Cd4Si3GeN8 (P1)

This crystal was derived from ZnGeN2 (Pna21) by replacing 75% of the Ge by Si in an ordered pattern, then replacing Zn by Cd.

r2SCAN: meta-GGA DFT (VASP), gave the structure
PBE0@PBE: hybrid DFT (GPAW), at the r2SCAN geometry
PBEsol: plane-wave DFT (VASP), relaxed for itself

Computing times, on virtual CPUs of a shared Intel Xeon server
Method | k-points | One run
r2SCAN (VASP) | 5×5×4 | not given
r2SCAN (GPAW) | 5×5×4 | 9.9 min on 8 CPUs
PBEsol (VASP) | 5×5×4 | not given
LAK (VASP) | 5×5×4 | not given
PBE0@PBE (GPAW) | 3×3×2 | 3.3 min on 4 CPUs
One run is the wall time to compute the 16-atom cell from scratch, at fixed geometry with those k-points, plus any analysis of its bands, orbitals and charges, which differs between methods.

The PBE0@PBE k-mesh misses a band edge, which was reached by a step of 0.21 eV along the r2SCAN bands.

The crystal is triclinic (P1). Its primitive cell in POSCAR format:
Cd4Si3GeN8
1.0
0.0004 -0.0047 5.301
-5.4418 -0.0076 -0.0005
-0.0086 -6.7742 0.0057
N Cd Si Ge
8 4 3 1
Direct
0.4234 0.3738 0.172
0.9206 0.6288 0.8431
0.9216 0.1077 0.6667
0.4235 0.8738 0.327
0.3473 0.4625 0.5832
0.324 0.967 0.9218
0.8234 0.0418 0.0781
0.8268 0.5448 0.4085
0.0004 0.4205 0.1246
0.4957 0.0705 0.6228
0.4962 0.5804 0.8813
0.9979 0.9248 0.3701
0.9995 0.938 0.8784
0.4991 0.0643 0.1246
0.5024 0.5642 0.372
0.0022 0.4371 0.6258

At 0 K, the machine-learned potential SevenNet-0+D3(BJ) finds no imaginary vibration in a supercell of 64 atoms.

Property | r2SCAN | PBE0@PBE | PBEsol
Band gap (eV) | 1.84 | 3.29 | 1.52
Formation energy (eV/atom) | −0.600 | n/a | −0.542
Volume per atom (Å³) | 12.21 | n/a | 12.14
Harmonic-mean electron mass (m_e) | 0.276 | n/a | 0.262

In r2SCAN the gap is indirect; the valence edge is mainly N p; the conduction edge is mainly N s and Cd s. In GPAW, r2SCAN gives a formation energy of −0.537 eV/atom.